Computed properties of Pd3Au2Ga2 (C2/m)

The starting structure is a calculated one from the Alexandria database (agm005558578).

Method
Our DFT code relaxed the cell in r2SCAN, with our DFT code's soft PAW datasets, plane waves to 500 eV, Gaussian smearing of 0.1 eV. A copy was also relaxed with the hybrid HSE06 (our DFT code), PBEsol (our DFT code) and the machine-learned potential PET-OMAD-S.

Computing times, on virtual CPUs of a shared AMD EPYC server
Method | k-points | One run
r2SCAN (our DFT code) | 10×10×5 | 1.9 min on 1 CPU
r2SCAN (VASP) | 10×10×5 | not given
PBEsol (our DFT code) | 10×10×5 | 69 s on 1 CPU
r2SCAN (our DFT code, second run) | 10×10×5 | 84 s on 4 CPUs
HSE06 (our DFT code) | 8×8×4 | 82 s on 4 CPUs
HSE12s (our DFT code) | 8×8×4 | 88 s on 4 CPUs
PET-OMAD-S | n/a | under 1 s on 1 CPU
One run is the wall time to compute the 7-atom cell from scratch, at fixed geometry with those k-points, plus any analysis of its bands, orbitals and charges, which differs between methods.

The relaxed crystal lies within 0.1 Å of the higher symmetry R-3m. In a test of crystals so near a higher symmetry, about one in twenty had stopped over 1 meV per atom short of its minimum. HSE06 tends to make a metal's bands too wide and its moments too large, so a GGA is often nearer to measurement. The density of states is a broadened average over interpolated bands, and can be 20% or more from the value at the Fermi level itself.

Structure
data_Pd3Au2Ga2
_symmetry_space_group_name_H-M 'C2/m'
_symmetry_Int_Tables_number 12
_cell_length_a 7.482
_cell_length_b 4.339
_cell_length_c 7.359
_cell_angle_alpha 90
_cell_angle_beta 109.76
_cell_angle_gamma 90
loop_
_atom_site_label
_atom_site_fract_x
_atom_site_fract_y
_atom_site_fract_z
Ga1 0.3977 0 0.1957
Pd1 0 0 0
Pd2 0.7291 0 0.1886
Au1 0.1339 0 0.4012

Properties
Property | r2SCAN | HSE06 | PBEsol | PET-OMAD-S
Formation energy (eV/atom) | −0.392 | −0.510 | −0.403 | −0.418
Volume per atom (Å³) | 16.06 | 16.08 | 15.63 | 15.56
Bulk modulus (GPa) | n/a | n/a | 142 | 142
Density of states at E_F (states/eV per atom) | 0.36 | 0.27 | 0.35 | n/a
Highest phonon at Γ (cm⁻¹) | n/a | n/a | 216 | 217

It has no band gap in r2SCAN. It has none in HSE06 or HSE12s either.

Stability
At 0 K, PBEsol finds no imaginary vibration at the zone centre.